Ni2FeClBr5 (P3m1)

Ni2FeClBr5 was derived from Mg2FeClBr5 (P3m1; itself made from MgBr2 by substitution) by replacing Mg by Ni.

rVV10: plane-wave DFT, gave the structure
r2SCAN: meta-GGA DFT, at the rVV10 geometry

Computing times, on virtual CPUs of a shared Intel Xeon (Granite Rapids) server
Method | k-points | One run
rVV10 | 11×11×2 | 3.5 min on 2 CPUs
r2SCAN | 11×11×2 | 3.8 min on 2 CPUs
One run is the wall time to compute the 9-atom cell from scratch, at fixed geometry with those k-points, plus any analysis of its bands, orbitals and charges, which differs between methods.

The density of states is a broadened average over interpolated bands, and can be 20% or more from the value at the Fermi level itself. rVV10 often misses the gap of magnetic compounds like this one. The formation energy's elemental references include the Br2 molecule. The spins were started parallel, and another order may lie lower. The geometry comes from the rVV10 functional, which tends to make lattice constants too large, by up to about 3%.

data_Ni2FeClBr5
_symmetry_space_group_name_H-M 'P3m1'
_symmetry_Int_Tables_number 156
_cell_length_a 3.684
_cell_length_b 3.684
_cell_length_c 18.011
_cell_angle_alpha 90
_cell_angle_beta 90
_cell_angle_gamma 120
loop_
_atom_site_label
_atom_site_fract_x
_atom_site_fract_y
_atom_site_fract_z
Ni1 0 0 0.9969
Ni2 0 0 0.6615
Cl1 0.3333 0.6667 0.5914
Fe1 0 0 0.3386
Br1 0.3333 0.6667 0.9172
Br2 0.6667 0.3333 0.7412
Br3 0.6667 0.3333 0.4236
Br4 0.3333 0.6667 0.2529
Br5 0.6667 0.3333 0.0766

Property | Method and value
Formation energy (eV/atom) | rVV10 gives −0.690
Spin moment per atom (μB) | rVV10 gives 0.89, r2SCAN gives 0.89
Volume per atom (Å³) | rVV10 gives 23.52
Density of states at E_F (states/eV per atom) | rVV10 gives 0.43, r2SCAN gives 0.35

It has no band gap in rVV10, and the states at the Fermi level are mainly Fe d and Ni d.